Orthorhombic RuRh5 from first principles

This crystal was modelled from RuIr5 (Cmmm) by replacing Ir by Rh.

Our DFT code relaxed the cell in r2SCAN, with our DFT code's soft PAW datasets, plane waves to 500 eV, Gaussian smearing of 0.1 eV. A copy was also relaxed with PBEsol (our DFT code) and the machine-learned potential MACE-MPA-0.

Computing times, on virtual CPUs of a shared AMD EPYC server
Method | k-points | One run
r2SCAN (our DFT code) | 10×10×10 | 1.7 min on 1 CPU
PBEsol (our DFT code) | 10×10×10 | 68 s on 1 CPU
OFR2 (VASP) | 10×10×10 | not given
r2SCAN+rVV10 (our DFT code) | 10×10×10 | 53 s on 1 CPU
MACE-MPA-0 | n/a | under 1 s on 1 CPU
One run is the wall time to compute the 6-atom cell from scratch, at fixed geometry with those k-points, plus any analysis of its bands, orbitals and charges, which differs between methods.

The density of states is a broadened average over interpolated bands, and can be 20% or more from the value at the Fermi level itself.

Property | r2SCAN | PBEsol | MACE-MPA-0
Formation energy (eV/atom) | 0.009 | 0.008 | 0.015
Volume per atom (Å³) | 13.68 | 13.47 | 14.11
Bulk modulus (GPa) | n/a | 304 | 303
Density of states at E_F (states/eV per atom) | 1.09 | 1.11 | n/a
Shear modulus (GPa) | n/a | 186 | 159
Debye temperature from elasticity (K) | n/a | 532 | 498
Highest phonon at Γ (cm⁻¹) | 235 | 241 | 197

It has no band gap in r2SCAN, and the states at the Fermi level are mainly Rh d and Ru d.

At 0 K, r2SCAN finds no imaginary vibration at the zone centre.

The crystal is orthorhombic (Cmmm). Its primitive cell in extended XYZ format, in Å:
6
Lattice="-1.8958 5.7015 0 -1.8958 -5.7015 0 0 0 3.7968" pbc="T T T"
Ru 0 0 0
Rh -1.896 0 1.898
Rh -1.896 1.857 0
Rh -1.896 -1.857 0
Rh -1.896 3.809 1.898
Rh -1.896 -3.809 1.898